Triclinic Li2Si3GeAs6 from first principles

Li2Si3GeAs6 was built from CuGe2As3 (Imm2) by replacing Cu by Li, then replacing 75% of the Ge by Si in an ordered pattern.

Method
The DFT code relaxed the cell in r2SCAN, with the DFT code's soft PAW datasets, plane waves to 500 eV, Gaussian smearing of 0.1 eV. A copy was also relaxed with the hybrid HSE06 and PBEsol.

Computing times, on virtual CPUs of a shared AMD EPYC server
Method | k-points | One run
r2SCAN | 5×5×5 | 5.1 min on 1 CPU
PBEsol | 5×5×5 | 3.4 min on 1 CPU
HSE06 | 5×5×5 | 2.3 min on 6 CPUs
One run is the wall time to compute the 12-atom cell from scratch, at fixed geometry with those k-points, plus any analysis of its bands, orbitals and charges, which differs between methods.

Properties
Property | Method and value
Band gap (eV) | r2SCAN gives 0.18, HSE06 gives 0.54, PBEsol gives 0.00
Formation energy (eV/atom) | r2SCAN gives −0.253, HSE06 gives −0.241, PBEsol gives −0.158
Volume per atom (Å³) | r2SCAN gives 21.87, HSE06 gives 21.80, PBEsol gives 21.68
Bulk modulus (GPa) | r2SCAN gives 55, PBEsol gives 52
Harmonic-mean electron mass (m_e) | HSE06 gives 0.228
Harmonic-mean hole mass (m_e) | HSE06 gives 0.53

Stability
At 0 K, PBEsol finds no imaginary vibration at the zone centre.

Structure
data_Li2Si3GeAs6
_symmetry_space_group_name_H-M 'P1'
_symmetry_Int_Tables_number 1
_cell_length_a 6.838
_cell_length_b 6.845
_cell_length_c 6.94
_cell_angle_alpha 101.22
_cell_angle_beta 101.14
_cell_angle_gamma 119.05
loop_
_atom_site_label
_atom_site_fract_x
_atom_site_fract_y
_atom_site_fract_z
Li1 0.9984 0.9983 0.993
Li2 0.5065 0.5048 0.5022
Si1 0.1796 0.8464 0.4872
Si2 0.6741 0.3495 0.9883
Si3 0.3431 0.6777 0.9894
Ge1 0.8508 0.1767 0.487
As1 0.6141 0.6203 0.8816
As2 0.1325 0.1184 0.3748
As3 0.9637 0.3116 0.8723
As4 0.4584 0.7989 0.3619
As5 0.3075 0.9637 0.8632
As6 0.8073 0.4698 0.363